Relaxed structures: GaB2Al3N6

One point defect at a time was put into GaB2Al3N6: B vacancy; Ga-on-B antisite. The perfect cell has 36 atoms. Its lattice was held, and the atoms relaxed.

A neutral B vacancy in GaB2Al3N6 (P31m), 36-atom cell, spin-polarized, relaxed in PBEsol (VASP):
{"group": "R3", "cell": {"a": 8.824, "c": 14.299}, "sites": [["Al", "9b", 0.1012, 0.2198, 0.9409], ["Al", "9b", 0.1018, 0.2165, 0.6108], ["Al", "9b", 0.1021, 0.2182, 0.2747], ["B", "3a", 0, 0, 0.4475], ["B", "3a", 0, 0, 0.7815], ["B", "9b", 0.0034, 0.3452, 0.1146], ["Ga", "9b", 0.0044, 0.6688, 0.7777], ["N", "3a", 0, 0, 0.2289], ["N", "3a", 0, 0, 0.556], ["N", "3a", 0, 0, 0.8914], ["N", "9b", 0.0013, 0.6677, 0.579], ["N", "9b", 0.0016, 0.3307, 0.5554], ["N", "9b", 0.073, 0.2019, 0.7432], ["N", "9b", 0.0819, 0.5084, 0.7363], ["N", "9b", 0.083, 0.204, 0.409]]}

A neutral Ga-on-B antisite in GaB2Al3N6 (P31m), 36-atom cell, relaxed in PBEsol (VASP):
{"group": "R3", "cell": {"a": 8.824, "c": 14.299}, "sites": [["Al", "9b", 0.1015, 0.2172, 0.6099], ["Al", "9b", 0.1035, 0.223, 0.938], ["Al", "9b", 0.1042, 0.2216, 0.2807], ["B", "3a", 0, 0, 0.4488], ["B", "3a", 0, 0, 0.7803], ["B", "9b", 0.0039, 0.326, 0.4464], ["Ga", "3a", 0, 0, 0.1095], ["Ga", "9b", 0.0009, 0.6649, 0.1098], ["N", "3a", 0, 0, 0.2392], ["N", "3a", 0, 0, 0.5568], ["N", "3a", 0, 0, 0.8904], ["N", "9b", 0.0017, 0.6672, 0.2445], ["N", "9b", 0.0044, 0.3348, 0.2213], ["N", "9b", 0.0738, 0.2033, 0.7425], ["N", "9b", 0.0824, 0.2056, 0.4115], ["N", "9b", 0.0889, 0.2363, 0.0684]]}
